Relaxed structures: Cd2Ge3O8

A uniaxial stress strained Cd2Ge3O8 along [100]. Positive strain is tensile. Indices refer to the conventional cell of the ordered crystal (C2/m). The atoms and the rest of the lattice relaxed, so that the only stress is the imposed one.

Cd2Ge3O8 (C2/m), -2.4% uniaxial strain along [100], relaxed in r2SCAN (VASP):
{"group": "C2/m", "cell": {"a": 10.637, "b": 5.862, "c": 4.975, "beta": 108.16}, "sites": [["Cd", "4i", 0.2201, 0.5, 0.1556], ["Ge", "2a", 0, 0, 0], ["Ge", "4h", 0, 0.2613, 0.5], ["O", "4i", 0.0986, 0, 0.3971], ["O", "4i", 0.1064, 0.5, 0.4518], ["O", "8j", 0.1009, 0.2217, 0.8832]]}

Cd2Ge3O8 (C2/m), -2.4% uniaxial strain along [100], relaxed in PBEsol (GPAW):
{"group": "C2/m", "cell": {"a": 10.54, "b": 5.862, "c": 4.995, "beta": 107.46}, "sites": [["Cd", "4i", 0.2193, 0.5, 0.1516], ["Ge", "2a", 0, 0, 0], ["Ge", "4h", 0, 0.2599, 0.5], ["O", "4i", 0.0993, 0, 0.3949], ["O", "4i", 0.1076, 0.5, 0.4481], ["O", "8j", 0.1031, 0.2225, 0.8822]]}

Cd2Ge3O8 (C2/m), -1.2% uniaxial strain along [100], relaxed in r2SCAN (VASP):
{"group": "C2/m", "cell": {"a": 10.768, "b": 5.859, "c": 4.96, "beta": 108.81}, "sites": [["Cd", "4i", 0.2209, 0.5, 0.1585], ["Ge", "2a", 0, 0, 0], ["Ge", "4h", 0, 0.2621, 0.5], ["O", "4i", 0.098, 0, 0.3996], ["O", "4i", 0.1057, 0.5, 0.4525], ["O", "8j", 0.1008, 0.2214, 0.8858]]}

Cd2Ge3O8 (C2/m), -1.2% uniaxial strain along [100], relaxed in PBEsol (GPAW):
{"group": "C2/m", "cell": {"a": 10.669, "b": 5.858, "c": 4.98, "beta": 108.16}, "sites": [["Cd", "4i", 0.2203, 0.5, 0.1549], ["Ge", "2a", 0, 0, 0], ["Ge", "4h", 0, 0.2608, 0.5], ["O", "4i", 0.0987, 0, 0.3978], ["O", "4i", 0.1069, 0.5, 0.4488], ["O", "8j", 0.103, 0.2221, 0.885]]}

Cd2Ge3O8 (C2/m), +1.2% uniaxial strain along [100], relaxed in r2SCAN (VASP):
{"group": "C2/m", "cell": {"a": 11.03, "b": 5.853, "c": 4.938, "beta": 110.16}, "sites": [["Cd", "4i", 0.2215, 0.5, 0.1635], ["Ge", "2a", 0, 0, 0], ["Ge", "4h", 0, 0.2634, 0.5], ["O", "4i", 0.0968, 0, 0.4046], ["O", "4i", 0.1046, 0.5, 0.4549], ["O", "8j", 0.1003, 0.2208, 0.891]]}

Cd2Ge3O8 (C2/m), +1.2% uniaxial strain along [100], relaxed in PBEsol (GPAW):
{"group": "C2/m", "cell": {"a": 10.929, "b": 5.853, "c": 4.954, "beta": 109.63}, "sites": [["Cd", "4i", 0.2214, 0.5, 0.1606], ["Ge", "2a", 0, 0, 0], ["Ge", "4h", 0, 0.2623, 0.5], ["O", "4i", 0.0977, 0, 0.4038], ["O", "4i", 0.1058, 0.5, 0.4513], ["O", "8j", 0.1026, 0.2214, 0.8909]]}

Cd2Ge3O8 (C2/m), +2.4% uniaxial strain along [100], relaxed in r2SCAN (VASP):
{"group": "C2/m", "cell": {"a": 11.161, "b": 5.851, "c": 4.93, "beta": 110.91}, "sites": [["Cd", "4i", 0.2214, 0.5, 0.1659], ["Ge", "2a", 0, 0, 0], ["Ge", "4h", 0, 0.2639, 0.5], ["O", "4i", 0.0964, 0, 0.4076], ["O", "4i", 0.1042, 0.5, 0.457], ["O", "8j", 0.1, 0.2205, 0.8939]]}

Cd2Ge3O8 (C2/m), +2.4% uniaxial strain along [100], relaxed in PBEsol (GPAW):
{"group": "C2/m", "cell": {"a": 11.058, "b": 5.852, "c": 4.945, "beta": 110.45}, "sites": [["Cd", "4i", 0.2215, 0.5, 0.1632], ["Ge", "2a", 0, 0, 0], ["Ge", "4h", 0, 0.2631, 0.5], ["O", "4i", 0.0973, 0, 0.4071], ["O", "4i", 0.1053, 0.5, 0.4534], ["O", "8j", 0.1024, 0.221, 0.894]]}

Cd2Ge3O8 (C2/m), +2.4% uniaxial strain along [100], other dimensions held, relaxed in r2SCAN (VASP):
{"group": "C2/m", "cell": {"a": 11.161, "b": 5.856, "c": 4.961, "beta": 109.9}, "sites": [["Cd", "4i", 0.2217, 0.5, 0.1639], ["Ge", "2a", 0, 0, 0], ["Ge", "4h", 0, 0.2632, 0.5], ["O", "4i", 0.0956, 0, 0.4035], ["O", "4i", 0.1031, 0.5, 0.452], ["O", "8j", 0.0998, 0.2209, 0.8899]]}

Cd2Ge3O8 (C2/m), +2.4% uniaxial strain along [100], other dimensions held, relaxed in PBEsol (GPAW):
{"group": "C2/m", "cell": {"a": 11.058, "b": 5.856, "c": 4.978, "beta": 109.31}, "sites": [["Cd", "4i", 0.2216, 0.5, 0.1603], ["Ge", "2a", 0, 0, 0], ["Ge", "4h", 0, 0.2621, 0.5], ["O", "4i", 0.0964, 0, 0.402], ["O", "4i", 0.1041, 0.5, 0.4478], ["O", "8j", 0.1022, 0.2214, 0.8894]]}
